Relaxed structures from a DFT study of H on O's site in YOF (R-3m)

They can include metastable forms and reference structures, such as a clean host or a free molecule. Learned potentials proposed many of the starting structures, and made any amorphous part.

A periodic cell (F44HO43Y44, charge -2, atomic moments summing to 0.6 μB), relaxed in r2SCAN:
132
Lattice="-1.8981 -1.0959 12.5995 -11.3886 2.1917 -6.2998 3.7962 -10.9587 -6.2998" pbc="T T T"
H -7.589 -7.107 -9.682
O -7.591 -4.359 -8.576
O -5.565 -7.633 -8.496
Y -7.595 -8.725 -8.158
Y -5.708 -5.495 -8.053
Y -3.792 -8.785 -8.036
F -1.887 -9.876 -6.98
F -7.595 -6.562 -6.965
F -9.488 -3.284 -6.985
F -3.742 -6.545 -6.938
F -9.493 1.097 -5.67
F -7.593 -8.771 -5.588
F -3.793 -8.766 -5.61
F -0.024 -8.755 -5.621
F -9.503 -5.481 -5.613
F -5.693 -5.476 -5.611
F -1.882 -5.463 -5.591
F -7.591 -2.194 -5.623
Y -5.703 -9.863 -4.584
Y -1.893 -9.863 -4.564
Y -7.597 -6.586 -4.582
Y -3.801 -6.574 -4.566
Y -0.007 -6.577 -4.557
Y -9.502 -3.286 -4.57
Y -5.704 -3.285 -4.572
Y -7.631 0.024 -4.554
Y 1.961 -9.878 -4.473
O -5.693 -7.67 -4.007
O -1.911 -7.669 -4
O 1.849 -7.629 -4.013
O -7.596 -4.387 -4.018
O -3.799 -4.381 -4.008
O -9.486 -1.125 -4.02
O -5.699 -1.097 -4.018
O -5.695 -9.866 -2.302
O -1.916 -9.864 -2.289
O -7.599 -6.575 -2.302
O -3.807 -6.574 -2.286
O -0.017 -6.57 -2.276
O -9.495 -3.293 -2.293
O -5.701 -3.293 -2.299
O -1.904 -3.289 -2.292
O -7.564 -0.017 -2.287
O -3.798 -0.006 -2.297
O 1.762 -9.825 -2.195
O -11.391 -0.077 -2.238
Y -9.495 -1.068 -1.752
Y -9.495 -7.677 -1.737
Y -5.707 -7.677 -1.726
Y -1.902 -7.674 -1.728
Y 1.91 -7.686 -1.75
Y -7.606 -4.384 -1.739
Y -3.802 -4.384 -1.735
Y 0.001 -4.383 -1.722
Y -5.693 -1.104 -1.74
Y -1.893 -1.092 -1.73
F -7.582 -8.764 -0.702
F -3.8 -8.772 -0.691
F -9.491 -5.48 -0.686
F -5.702 -5.474 -0.698
F -1.917 -5.48 -0.688
F -7.589 -2.199 -0.69
F -3.802 -2.2 -0.693
F -0.001 -2.201 -0.703
F -9.481 1.081 -0.669
F -0.065 -8.74 -0.641
F -9.494 -7.692 0.606
F -1.899 -1.094 0.632
F -0.016 -10.963 0.689
F -5.672 -7.658 0.67
F -1.928 -7.659 0.699
F -7.592 -4.38 0.668
F -3.8 -4.386 0.673
F -0.009 -4.42 0.667
F -9.488 -1.109 0.689
F -5.701 -1.102 0.676
Y -3.812 -8.761 1.743
Y -0.011 -8.766 1.733
Y -5.687 -5.476 1.733
Y -1.897 -5.474 1.743
Y -11.381 -2.208 1.73
Y -7.594 -2.206 1.726
Y -3.766 -2.169 1.748
Y -7.661 -8.781 1.823
Y -9.492 -5.548 1.765
Y -0.004 -2.135 1.796
O -5.672 -9.856 2.286
O -1.904 -9.864 2.295
O 1.886 -9.862 2.282
O -3.796 -6.569 2.303
O -0.007 -6.581 2.296
O -7.547 -6.531 2.278
O -9.489 -3.309 2.285
O -5.694 -3.284 2.284
O -1.912 -3.315 2.284
O -11.387 -0.011 2.285
O -7.598 -0.007 2.282
O -3.827 0.004 2.286
O -3.783 -8.764 4.018
O -0.004 -8.765 4.011
O -5.685 -5.477 4.017
O -1.896 -5.48 4.019
O -11.383 -2.193 4.008
O -7.596 -2.194 4
O -3.829 -2.21 4.018
Y -1.894 -9.866 4.58
Y -3.797 -6.572 4.572
Y -0.001 -6.568 4.574
Y -9.491 -3.289 4.56
Y -5.701 -3.299 4.558
Y -1.898 -3.259 4.552
Y -11.394 0.002 4.567
Y -7.599 -0.003 4.557
Y -3.806 -0.019 4.565
F -0.013 -10.959 5.598
F -1.9 -7.667 5.62
F -7.589 -4.377 5.622
F -3.802 -4.386 5.629
F 0.002 -4.412 5.638
F -9.483 -1.095 5.607
F -5.72 -1.107 5.623
F -1.913 -1.108 5.632
F -0.004 -6.583 6.986
F -5.695 -3.29 6.99
F -1.9 -3.297 6.992
F -7.594 0.004 6.981
Y -3.792 -4.38 8.037
Y -5.704 -1.095 8.034
Y -1.89 -1.095 8.013
O -1.895 -5.473 8.602
O -3.797 -2.19 8.585
O -1.897 -1.097 10.295

A periodic cell (F44HO43Y44, atomic moments summing to 0.6 μB), relaxed in r2SCAN:
132
Lattice="-1.8981 -1.0959 12.5995 -11.3886 2.1917 -6.2998 3.7962 -10.9587 -6.2998" pbc="T T T"
H -7.633 -8.746 -10.282
O -5.72 -7.6 -8.583
O -7.604 -4.379 -8.591
Y -3.827 -8.772 -8.058
Y -7.539 -8.797 -7.998
Y -5.699 -5.452 -8.034
F -1.903 -9.851 -6.982
F -7.606 -6.572 -6.97
F -3.802 -6.57 -6.986
F -9.494 -3.296 -6.986
F -9.57 1.14 -5.651
F -7.586 -8.77 -5.616
F -3.806 -8.762 -5.613
F -0.015 -8.755 -5.611
F -9.494 -5.487 -5.613
F -5.697 -5.47 -5.612
F -1.903 -5.471 -5.612
F -7.594 -2.192 -5.616
Y -1.923 -9.856 -4.566
Y 1.817 -9.813 -4.587
Y -7.59 -6.572 -4.559
Y -3.802 -6.568 -4.567
Y -0.014 -6.552 -4.564
Y -9.488 -3.314 -4.561
Y -5.699 -3.274 -4.558
Y -5.696 -9.861 -4.549
Y -7.625 0.019 -4.541
O -5.697 -7.667 -4.003
O -1.903 -7.664 -4.009
O 1.88 -7.657 -4.018
O -7.586 -4.384 -4
O -3.8 -4.377 -4.007
O -9.489 -1.154 -4.019
O -5.705 -1.085 -4.006
O 1.951 -9.89 -2.354
O -5.697 -9.859 -2.282
O -1.896 -9.858 -2.289
O -7.596 -6.568 -2.286
O -3.795 -6.569 -2.29
O 0.001 -6.575 -2.29
O -9.493 -3.299 -2.274
O -5.685 -3.279 -2.275
O -1.902 -3.284 -2.291
O -11.461 -0.013 -2.279
O -7.573 -0.008 -2.276
O -3.795 0.006 -2.288
Y -9.499 -1.068 -1.752
Y -9.488 -7.673 -1.728
Y -5.697 -7.664 -1.728
Y -1.897 -7.667 -1.738
Y 1.907 -7.678 -1.741
Y -7.592 -4.377 -1.724
Y -3.793 -4.382 -1.731
Y -0.002 -4.381 -1.73
Y -5.692 -1.087 -1.728
Y -1.894 -1.092 -1.729
F -3.791 -8.757 -0.686
F 0.033 -8.783 -0.709
F -7.588 -8.746 -0.686
F -5.696 -5.478 -0.682
F -1.896 -5.476 -0.683
F -7.6 -2.184 -0.682
F -3.754 -2.164 -0.652
F -0.015 -2.206 -0.687
F -9.49 1.096 -0.658
F -9.493 -5.527 -0.648
F -0.004 -10.952 0.688
F -5.692 -7.669 0.691
F -1.874 -7.673 0.672
F -7.596 -4.374 0.687
F -3.801 -4.376 0.682
F 0.005 -4.385 0.692
F -9.496 -1.091 0.69
F -5.698 -1.091 0.688
F -9.503 -7.786 0.756
F -1.804 -1.028 0.754
Y -3.774 -8.753 1.73
Y 0.006 -8.769 1.741
Y -9.486 -5.48 1.741
Y -5.694 -5.473 1.735
Y -1.896 -5.475 1.737
Y -11.39 -2.189 1.731
Y -7.598 -2.187 1.735
Y -3.79 -2.19 1.739
Y -7.543 -8.792 1.759
Y 0.049 -2.221 1.763
O -1.892 -9.858 2.293
O 1.902 -9.866 2.3
O -5.645 -9.835 2.272
O -7.588 -6.563 2.281
O -3.792 -6.568 2.287
O -0.004 -6.58 2.297
O -9.493 -3.289 2.293
O -5.693 -3.275 2.292
O -1.904 -3.294 2.284
O -11.395 0.004 2.291
O -7.598 0.004 2.299
O -3.814 0.014 2.283
O -3.8 -8.761 4.009
O 0.002 -8.766 4.012
O -5.691 -5.468 4.007
O -1.902 -5.484 4.013
O -11.392 -2.188 4.009
O -7.602 -2.182 4.016
O -3.801 -2.179 4.006
Y -1.909 -9.854 4.559
Y -3.802 -6.577 4.564
Y -0.004 -6.573 4.572
Y -9.499 -3.28 4.573
Y -5.7 -3.277 4.565
Y -1.922 -3.295 4.568
Y -11.396 0.004 4.562
Y -7.592 0.006 4.578
Y -3.784 0.001 4.561
F -0.019 -10.946 5.613
F -1.902 -7.67 5.621
F -7.593 -4.369 5.617
F -3.811 -4.379 5.62
F -0.007 -4.378 5.617
F -9.516 -1.081 5.633
F -5.686 -1.088 5.612
F -1.909 -1.079 5.628
F -0.004 -6.568 6.987
F -5.698 -3.275 6.991
F -1.909 -3.282 6.988
F -7.587 0.003 6.981
Y -3.803 -4.375 8.039
Y -5.703 -1.091 8.038
Y -1.906 -1.094 8.036
O -1.904 -5.471 8.594
O -3.799 -2.185 8.601
O -1.902 -1.093 10.318

A periodic cell (F22HO21Y22, charge -1), relaxed in r2SCAN:
66
Lattice="7.5924 -6.5752 0 -7.5924 -2.1917 6.2998 -1.8981 -7.6711 -6.2998" pbc="T T T"
F -0.081 -8.709 -5.702
Y 3.71 -13.09 -4.59
Y -1.817 -9.842 -4.499
Y 1.8 -9.787 -4.514
O -0.001 -11.052 -4.068
O 3.768 -10.935 -4.034
H -1.97 -7.63 -3.967
O -3.748 -6.607 -2.365
O -0.007 -13.138 -2.307
O -5.72 -9.852 -2.298
O 5.673 -9.843 -2.304
O -0.02 -6.433 -2.254
O -2.021 -9.943 -2.231
O 1.987 -9.888 -2.244
Y 3.827 -10.988 -1.75
Y -0.002 -10.862 -1.801
Y -1.803 -7.733 -1.762
Y 1.804 -7.692 -1.801
Y -3.859 -10.977 -1.723
Y -5.696 -7.655 -1.741
Y 5.673 -7.658 -1.734
Y -0.014 -4.322 -1.738
F 1.925 -12.078 -0.716
F -5.751 -12.048 -0.655
F -7.592 -8.73 -0.703
F -3.823 -8.732 -0.68
F -1.92 -5.469 -0.666
F 1.897 -5.459 -0.693
F -0.023 -2.182 -0.686
F -1.913 -12.131 -0.642
F -0.002 -8.76 -0.635
F 3.855 -8.725 -0.642
F 0.004 -10.952 0.644
F -1.916 -14.379 0.746
F -3.796 -10.945 0.663
F -5.716 -7.655 0.684
F -1.877 -7.672 0.66
F 1.882 -7.677 0.658
F 5.795 -7.59 0.749
F -3.82 -4.373 0.671
F -0.012 -4.376 0.688
F 3.797 -4.393 0.67
Y -1.913 -12.058 1.718
Y 0.001 -8.768 1.74
Y 3.803 -8.768 1.718
Y -3.766 -8.742 1.71
Y -5.718 -5.482 1.703
Y -1.905 -5.458 1.723
Y 1.875 -5.514 1.714
Y -7.572 -8.839 1.79
O -5.616 -9.792 2.237
O -1.886 -9.865 2.286
O 1.892 -9.852 2.273
O -3.802 -6.558 2.271
O -0.022 -6.579 2.297
O 3.778 -6.579 2.276
O -7.607 -6.549 2.272
O -1.92 -3.289 2.277
O -3.801 -8.761 3.994
O -0.008 -8.759 4.01
O -5.695 -5.46 3.982
O -1.919 -5.483 4.007
Y -5.711 -3.274 4.545
Y -3.821 -6.582 4.55
Y 0.006 -6.557 4.566
F -1.919 -7.658 5.594

A periodic cell (F22HO21Y22, charge -3), relaxed in r2SCAN:
66
Lattice="7.5924 -6.5752 0 -7.5924 -2.1917 6.2998 -1.8981 -7.6711 -6.2998" pbc="T T T"
F -0.118 -8.702 -5.549
Y 1.901 -9.786 -4.58
Y 3.834 -13.077 -4.52
Y -1.905 -10.071 -4.508
O 0.116 -10.907 -4.064
O 3.706 -10.903 -4.052
H -1.902 -7.703 -4.003
O 1.905 -7.626 -4.02
O -5.702 -9.888 -2.286
O 1.917 -9.858 -2.276
O -1.898 -9.649 -2.317
O -3.893 -6.639 -2.251
O 0.118 -6.636 -2.25
O 0.08 -13.194 -2.232
O 5.681 -9.756 -2.248
Y -3.683 -10.975 -1.805
Y -0.093 -10.981 -1.801
Y 3.852 -11.01 -1.785
Y -0.09 -4.43 -1.819
Y -5.705 -7.724 -1.714
Y 1.935 -7.707 -1.722
Y 5.718 -7.614 -1.712
Y -1.891 -7.506 -1.739
F 1.901 -12.044 -0.682
F -7.586 -8.779 -0.658
F -3.801 -8.784 -0.658
F -0.003 -8.776 -0.668
F 1.897 -5.486 -0.66
F -0.007 -2.197 -0.683
F -5.777 -12.012 -0.635
F -1.896 -12.024 -0.601
F 3.853 -8.706 -0.635
F -1.91 -5.441 -0.597
F -1.912 -14.284 0.579
F -3.822 -4.357 0.649
F 0.003 -4.399 0.579
F -3.782 -10.954 0.667
F 0.004 -10.959 0.666
F -5.685 -7.661 0.687
F -1.915 -7.661 0.66
F 1.886 -7.686 0.667
F 3.81 -4.381 0.671
F 5.798 -7.601 0.767
Y -3.787 -8.755 1.72
Y -0.02 -8.818 1.714
Y 3.752 -8.708 1.738
Y -5.639 -5.45 1.705
Y -1.904 -12.154 1.799
Y -7.673 -8.689 1.784
Y -1.811 -5.415 1.828
Y 1.81 -5.423 1.797
O -0.013 -6.696 2.231
O -7.497 -6.512 2.224
O -2.034 -3.23 2.226
O -1.909 -9.867 2.298
O 1.888 -9.855 2.303
O -3.785 -6.567 2.294
O 3.772 -6.55 2.286
O -3.791 -8.761 4.004
O 0.006 -8.748 4.014
O -5.718 -5.47 4.004
O -2.028 -5.511 4.102
Y -0.015 -6.441 4.484
Y -3.864 -6.586 4.594
Y -5.715 -3.279 4.588
F -1.926 -7.678 5.632

A periodic cell (F22HO21Y22, charge -3), relaxed in r2SCAN:
66
Lattice="7.5924 -6.5752 0 -7.5924 -2.1917 6.2998 -1.8981 -7.6711 -6.2998" pbc="T T T"
F -0.132 -8.683 -5.528
Y 3.743 -13.112 -4.629
Y 1.938 -9.853 -4.606
Y -1.896 -10.061 -4.525
O 0.127 -10.916 -4.081
O 1.926 -7.756 -4.104
O 3.788 -10.96 -4.029
H -1.951 -7.631 -3.991
O -3.758 -6.565 -2.361
O 5.692 -9.875 -2.3
O -5.684 -9.841 -2.315
O 1.916 -9.823 -2.297
O -1.899 -9.685 -2.31
O -0.172 -6.639 -2.337
O 0.092 -13.207 -2.245
Y 0.101 -4.431 -1.857
Y -3.706 -11.01 -1.821
Y -0.074 -10.986 -1.813
Y -5.652 -7.679 -1.778
Y 1.87 -7.552 -1.827
Y 3.779 -10.918 -1.721
Y 5.758 -7.68 -1.715
Y -1.944 -7.636 -1.612
F 1.916 -12.046 -0.746
F -3.816 -8.756 -0.67
F -7.539 -8.731 -0.653
F -0.008 -8.738 -0.695
F 3.875 -8.749 -0.651
F -0.001 -2.201 -0.682
F -1.886 -12.067 -0.618
F -5.741 -11.963 -0.636
F -1.926 -5.456 -0.642
F 1.852 -5.496 -0.614
F -3.749 -10.94 0.639
F 0.006 -10.929 0.62
F 1.895 -7.687 0.636
F -5.647 -7.614 0.588
F -3.866 -4.361 0.646
F 0.009 -4.379 0.57
F 3.816 -4.388 0.622
F -1.901 -14.331 0.734
F -1.908 -7.692 0.678
F 5.803 -7.606 0.759
Y -1.94 -11.998 1.741
Y 0.009 -8.82 1.716
Y 3.729 -8.739 1.709
Y -3.867 -8.675 1.808
Y -7.413 -8.632 1.755
Y -5.656 -5.551 1.787
Y -1.784 -5.404 1.797
Y 1.779 -5.429 1.806
O -0.006 -6.701 2.237
O -7.685 -6.456 2.187
O -3.673 -6.489 2.241
O 3.782 -6.536 2.249
O -2.032 -3.226 2.208
O 1.89 -9.854 2.309
O -1.89 -9.847 2.31
O 0.018 -8.738 4.021
O -3.699 -8.837 4.065
O -2.025 -5.525 4.093
O -5.693 -5.338 4.057
Y -3.928 -6.641 4.502
Y -0.024 -6.456 4.499
Y -5.688 -3.213 4.602
F -1.884 -7.688 5.624

A periodic cell (F22HO21Y22, charge -2, atomic moments summing to 0.6 μB), relaxed in r2SCAN:
66
Lattice="7.5924 -6.5752 0 -7.5924 -2.1917 6.2998 -1.8981 -7.6711 -6.2998" pbc="T T T"
F -0.095 -8.694 -5.684
Y 3.78 -13.117 -4.502
Y -1.878 -9.797 -4.462
Y 1.809 -9.789 -4.524
Y -0.042 -6.599 -4.466
O -0.008 -11.005 -4.044
O 3.748 -10.9 -4.029
H -1.932 -7.644 -3.95
O -0.024 -13.124 -2.297
O -5.745 -9.854 -2.29
O 1.958 -9.864 -2.254
O 5.671 -9.798 -2.286
O -3.893 -6.518 -2.253
O -1.959 -9.996 -2.188
O 0.086 -6.438 -2.2
Y -1.871 -7.675 -1.862
Y 0 -10.877 -1.77
Y 1.835 -7.673 -1.775
Y 3.822 -10.955 -1.748
Y -3.847 -10.932 -1.733
Y -5.714 -7.654 -1.732
Y 5.669 -7.63 -1.734
Y -0.034 -4.327 -1.739
F -5.75 -12.026 -0.652
F 1.856 -12.027 -0.662
F -7.6 -8.727 -0.695
F -3.835 -8.738 -0.68
F -0.016 -8.737 -0.657
F -1.916 -5.445 -0.668
F 1.934 -5.42 -0.653
F -0.02 -2.171 -0.693
F -1.917 -12.137 -0.613
F 3.827 -8.704 -0.64
F -1.925 -14.37 0.67
F -3.803 -10.93 0.665
F -0.027 -10.918 0.672
F -1.906 -7.651 0.659
F 1.872 -7.654 0.668
F -5.712 -7.635 0.692
F 5.773 -7.581 0.666
F -3.822 -4.356 0.673
F -0.019 -4.363 0.689
F 3.813 -4.362 0.695
Y -1.925 -12.068 1.739
Y -3.788 -8.731 1.709
Y -0.02 -8.748 1.72
Y 3.813 -8.73 1.738
Y -5.715 -5.454 1.716
Y -1.912 -5.455 1.719
Y 1.875 -5.471 1.722
O -5.643 -9.794 2.25
O -1.907 -9.845 2.284
O 1.88 -9.828 2.273
O -0.028 -6.561 2.29
O 3.75 -6.555 2.278
O -7.593 -6.514 2.273
O -3.81 -6.542 2.284
O -1.933 -3.295 2.272
O -3.81 -8.736 3.994
O -0.017 -8.741 4.001
O -1.919 -5.458 4.007
O -5.698 -5.447 3.997
Y -3.817 -6.558 4.571
Y -0.007 -6.542 4.571
Y -5.728 -3.262 4.556
F -1.934 -7.636 5.586

A periodic cell (F22HO21Y22, charge -2, atomic moments summing to 0.6 μB), relaxed in r2SCAN:
66
Lattice="7.5924 -6.5752 0 -7.5924 -2.1917 6.2998 -1.8981 -7.6711 -6.2998" pbc="T T T"
F -0.105 -8.732 -5.567
Y -1.893 -10.043 -4.557
Y 1.9 -9.819 -4.591
Y 3.856 -13.095 -4.531
O 0.086 -10.954 -4.055
O 3.716 -10.922 -4.069
H -1.869 -7.736 -4.002
O 1.92 -7.658 -4.038
O 0.043 -13.191 -2.28
O -5.684 -9.9 -2.304
O 1.927 -9.883 -2.291
O 5.695 -9.78 -2.273
O -1.888 -9.728 -2.346
O -3.888 -6.667 -2.27
O 0.131 -6.656 -2.264
Y -3.72 -10.968 -1.784
Y -0.029 -10.975 -1.783
Y 3.877 -11.037 -1.808
Y -1.881 -7.542 -1.765
Y -0.074 -4.45 -1.832
Y -5.71 -7.726 -1.733
Y 1.953 -7.72 -1.744
Y 5.721 -7.641 -1.741
F 1.897 -12.066 -0.703
F -5.747 -12.03 -0.665
F -1.881 -12.043 -0.661
F -7.585 -8.798 -0.689
F -3.786 -8.805 -0.682
F 0.005 -8.797 -0.692
F 1.918 -5.499 -0.678
F 0.006 -2.213 -0.71
F 3.869 -8.721 -0.649
F -1.892 -5.471 -0.625
F -1.893 -14.303 0.567
F -3.775 -10.978 0.649
F -1.896 -7.675 0.647
F -3.797 -4.384 0.636
F 0.014 -4.411 0.598
F 0.016 -10.969 0.656
F -5.679 -7.685 0.667
F 1.894 -7.702 0.656
F 3.819 -4.395 0.657
F 5.82 -7.624 0.76
Y -3.779 -8.782 1.703
Y -0.006 -8.817 1.697
Y 3.784 -8.743 1.716
Y -5.638 -5.468 1.692
Y 1.872 -5.474 1.743
Y -1.889 -12.167 1.772
Y -7.651 -8.707 1.775
Y -1.847 -5.465 1.776
O -0.001 -6.66 2.237
O -7.488 -6.532 2.214
O -1.98 -3.277 2.236
O -1.892 -9.883 2.275
O 1.907 -9.866 2.284
O -3.771 -6.584 2.273
O 3.781 -6.577 2.265
O -3.78 -8.771 3.983
O 0.019 -8.765 3.988
O -5.694 -5.492 3.988
O -1.966 -5.511 4.051
Y -0.002 -6.525 4.498
Y -3.831 -6.598 4.571
Y -5.702 -3.306 4.56
F -1.902 -7.692 5.607

A periodic cell (F22HO21Y22, atomic moments summing to 0.6 μB), relaxed in r2SCAN:
66
Lattice="7.5924 -6.5752 0 -7.5924 -2.1917 6.2998 -1.8981 -7.6711 -6.2998" pbc="T T T"
F -0.115 -8.716 -5.554
Y -1.9 -9.962 -4.592
Y 1.877 -9.84 -4.568
Y 3.793 -13.09 -4.548
O -0.002 -10.975 -4.016
O 3.743 -10.925 -4.031
H -1.897 -7.712 -3.981
O 1.902 -7.667 -4.024
O -0.013 -13.149 -2.297
O -5.688 -9.876 -2.296
O 1.905 -9.869 -2.283
O -1.902 -9.809 -2.349
O 5.69 -9.831 -2.287
O -3.841 -6.633 -2.292
O 0.049 -6.631 -2.289
Y 3.827 -10.988 -1.764
Y -0.028 -4.408 -1.776
Y -3.794 -10.94 -1.73
Y 0.004 -10.949 -1.734
Y -5.716 -7.686 -1.736
Y 1.918 -7.689 -1.733
Y 5.697 -7.659 -1.738
Y -1.896 -7.611 -1.701
F 1.899 -12.06 -0.698
F -5.745 -12.028 -0.653
F -1.894 -12.048 -0.685
F -7.584 -8.776 -0.691
F -3.797 -8.772 -0.673
F -0.014 -8.778 -0.678
F 3.846 -8.744 -0.652
F -1.9 -5.474 -0.663
F 1.893 -5.477 -0.687
F -0.001 -2.217 -0.695
F -1.901 -14.32 0.638
F -3.793 -10.967 0.67
F 0.007 -10.959 0.678
F -5.7 -7.669 0.687
F -1.899 -7.665 0.671
F 1.894 -7.682 0.673
F -3.795 -4.384 0.671
F -0.002 -4.4 0.677
F 3.797 -4.384 0.687
F 5.807 -7.617 0.753
Y -1.902 -12.087 1.75
Y -3.798 -8.777 1.729
Y -0.004 -8.778 1.728
Y 3.8 -8.763 1.733
Y -5.675 -5.464 1.722
Y -1.91 -5.492 1.747
Y 1.903 -5.498 1.726
Y -7.593 -8.707 1.752
O -1.897 -9.869 2.286
O 1.903 -9.851 2.293
O -3.792 -6.58 2.291
O -0.01 -6.58 2.287
O 3.786 -6.579 2.278
O -7.551 -6.542 2.265
O -1.901 -3.305 2.282
O -3.797 -8.768 4.003
O 0 -8.768 4.009
O -5.697 -5.481 4.001
O -1.911 -5.466 4.024
Y -3.81 -6.579 4.568
Y -0.007 -6.576 4.553
Y -5.703 -3.293 4.562
F -1.92 -7.669 5.611

A periodic cell (F22HO21Y22, charge +1), relaxed in HSE06:
66
Lattice="7.5924 -6.5752 0 -7.5924 -2.1917 6.2998 -1.8981 -7.6711 -6.2998" pbc="T T T"
F -0.114 -8.703 -5.527
Y 3.709 -13.097 -4.602
Y -1.898 -9.961 -4.588
Y 1.889 -9.842 -4.558
O 0.004 -10.973 -4.011
O 3.772 -10.943 -4.022
H -1.902 -7.671 -3.98
O 1.911 -7.658 -4.011
O -3.724 -6.606 -2.372
O -0.064 -6.609 -2.369
O -0.002 -13.152 -2.301
O -5.683 -9.858 -2.304
O 1.904 -9.851 -2.292
O 5.693 -9.871 -2.314
O -1.896 -9.804 -2.347
Y 0.012 -10.957 -1.75
Y 3.808 -10.958 -1.757
Y -5.685 -7.67 -1.765
Y -0.006 -4.386 -1.77
Y -3.802 -10.95 -1.742
Y 1.895 -7.669 -1.747
Y 5.701 -7.67 -1.749
Y -1.895 -7.672 -1.641
F -1.891 -12.063 -0.685
F 1.936 -12.075 -0.733
F -5.74 -12.019 -0.653
F -7.571 -8.757 -0.697
F -3.796 -8.753 -0.682
F 0.002 -8.758 -0.683
F 3.842 -8.748 -0.67
F -1.896 -5.481 -0.678
F 1.854 -5.497 -0.719
F -0.005 -2.213 -0.694
F 0.021 -10.957 0.669
F -3.788 -10.95 0.681
F -5.69 -7.664 0.687
F -1.896 -7.678 0.682
F 1.902 -7.674 0.684
F -3.802 -4.378 0.682
F -0.002 -4.388 0.694
F 3.78 -4.388 0.673
F -1.897 -14.35 0.758
F 5.801 -7.613 0.773
Y -1.898 -12.045 1.734
Y 3.8 -8.768 1.739
Y -7.508 -8.711 1.7
Y -5.68 -5.458 1.735
Y 1.88 -5.497 1.742
Y -3.781 -8.772 1.751
Y 0.015 -8.772 1.75
Y -1.914 -5.485 1.757
O -1.884 -9.866 2.296
O 1.909 -9.852 2.303
O -7.578 -6.56 2.277
O -3.796 -6.579 2.292
O -0.014 -6.58 2.303
O 3.785 -6.566 2.282
O -1.898 -3.304 2.293
O -3.796 -8.771 4.005
O 0.005 -8.766 4.011
O -5.697 -5.474 3.994
O -1.915 -5.469 4.021
Y -3.81 -6.576 4.548
Y -0.004 -6.576 4.552
Y -5.694 -3.283 4.552
F -1.908 -7.671 5.609

A periodic cell (F22HO21Y22, net moment 1 μB), relaxed in HSE06:
66
Lattice="7.5924 -6.5752 0 -7.5924 -2.1917 6.2998 -1.8981 -7.6711 -6.2998" pbc="T T T"
F -0.088 -8.711 -5.65
Y 3.703 -13.091 -4.591
Y -1.848 -9.9 -4.531
Y 1.854 -9.821 -4.532
O 0.011 -11.011 -4.025
O 3.77 -10.939 -4.024
H -1.926 -7.667 -3.983
O -3.732 -6.605 -2.369
O 0 -13.144 -2.305
O -5.7 -9.858 -2.302
O -1.967 -9.898 -2.277
O 1.944 -9.871 -2.271
O 5.682 -9.861 -2.31
O -0.025 -6.504 -2.301
Y 3.82 -10.973 -1.753
Y 0.007 -10.924 -1.771
Y -5.686 -7.668 -1.753
Y 1.865 -7.677 -1.77
Y -0.006 -4.355 -1.755
Y -3.827 -10.968 -1.736
Y -1.836 -7.709 -1.708
Y 5.692 -7.667 -1.744
F -1.893 -12.112 -0.658
F 1.931 -12.081 -0.723
F -5.735 -12.038 -0.659
F 0.007 -8.763 -0.669
F -7.579 -8.739 -0.703
F -3.806 -8.742 -0.685
F 3.851 -8.735 -0.656
F -1.902 -5.477 -0.673
F 1.888 -5.479 -0.702
F -0.016 -2.202 -0.697
F -3.787 -10.95 0.674
F 0.015 -10.955 0.661
F -5.698 -7.668 0.694
F -1.879 -7.68 0.675
F 1.894 -7.676 0.676
F -3.808 -4.378 0.677
F 0.004 -4.379 0.699
F 3.785 -4.386 0.674
F -1.908 -14.375 0.762
F 5.801 -7.599 0.761
Y -1.9 -12.055 1.733
Y -3.769 -8.759 1.733
Y 0.01 -8.772 1.749
Y 3.805 -8.771 1.736
Y -5.696 -5.476 1.727
Y -1.903 -5.471 1.742
Y 1.881 -5.503 1.734
Y -7.534 -8.783 1.757
O -1.881 -9.868 2.296
O 1.903 -9.856 2.289
O -5.643 -9.83 2.274
O -7.591 -6.558 2.278
O -3.792 -6.571 2.284
O -0.012 -6.58 2.302
O 3.782 -6.574 2.285
O -1.905 -3.294 2.285
O -3.797 -8.767 3.998
O 0.002 -8.765 4.007
O -5.691 -5.47 3.988
O -1.91 -5.478 4.009
Y -3.808 -6.579 4.544
Y -5.699 -3.281 4.547
Y 0.006 -6.571 4.556
F -1.912 -7.663 5.597

A periodic cell (F22HO21Y22, charge -1), relaxed in HSE06:
66
Lattice="7.5924 -6.5752 0 -7.5924 -2.1917 6.2998 -1.8981 -7.6711 -6.2998" pbc="T T T"
F -0.035 -8.775 -5.621
Y -1.899 -9.896 -4.557
Y 1.871 -9.856 -4.566
Y 3.861 -13.128 -4.503
O -0.007 -10.982 -4.008
O 3.739 -10.925 -4.025
O 1.898 -7.682 -4.017
H -1.9 -5.924 -3.356
O -0.012 -13.162 -2.304
O -5.697 -9.892 -2.304
O -1.901 -9.856 -2.32
O 1.901 -9.889 -2.294
O 5.695 -9.852 -2.292
O -3.903 -6.621 -2.253
O 0.105 -6.618 -2.25
Y 3.821 -11.006 -1.781
Y -1.898 -7.6 -1.805
Y -0.022 -4.427 -1.778
Y -3.784 -10.955 -1.747
Y -0.005 -10.957 -1.746
Y -5.725 -7.705 -1.737
Y 1.926 -7.709 -1.749
Y 5.699 -7.681 -1.747
F -5.702 -12.059 -0.694
F -1.898 -12.053 -0.702
F 1.87 -12.049 -0.677
F -7.597 -8.793 -0.698
F -3.79 -8.795 -0.693
F -0.009 -8.79 -0.688
F 3.818 -8.785 -0.682
F -1.907 -5.494 -0.676
F 1.938 -5.491 -0.683
F 0.001 -2.224 -0.707
F -1.899 -14.267 0.596
F -3.795 -10.976 0.671
F -0.012 -10.966 0.686
F -5.679 -7.681 0.671
F -1.9 -7.688 0.706
F 1.901 -7.698 0.678
F 5.726 -7.676 0.688
F -3.787 -4.401 0.678
F 0.002 -4.442 0.655
F 3.792 -4.381 0.679
Y -3.801 -8.792 1.726
Y -0.011 -8.796 1.722
Y 3.808 -8.769 1.739
Y -5.673 -5.487 1.727
Y -1.894 -5.504 1.74
Y 1.914 -5.498 1.728
Y -1.9 -12.123 1.767
Y -7.663 -8.748 1.799
O -1.901 -9.896 2.288
O 1.902 -9.872 2.287
O -3.789 -6.592 2.296
O 0.005 -6.598 2.284
O 3.791 -6.594 2.283
O -7.536 -6.545 2.273
O -1.897 -3.314 2.288
O -3.785 -8.784 3.991
O -0.001 -8.786 3.988
O -5.688 -5.498 4.003
O -1.894 -5.491 4
Y -0.001 -6.593 4.539
Y -3.796 -6.595 4.561
Y -5.7 -3.312 4.551
F -1.907 -7.685 5.6
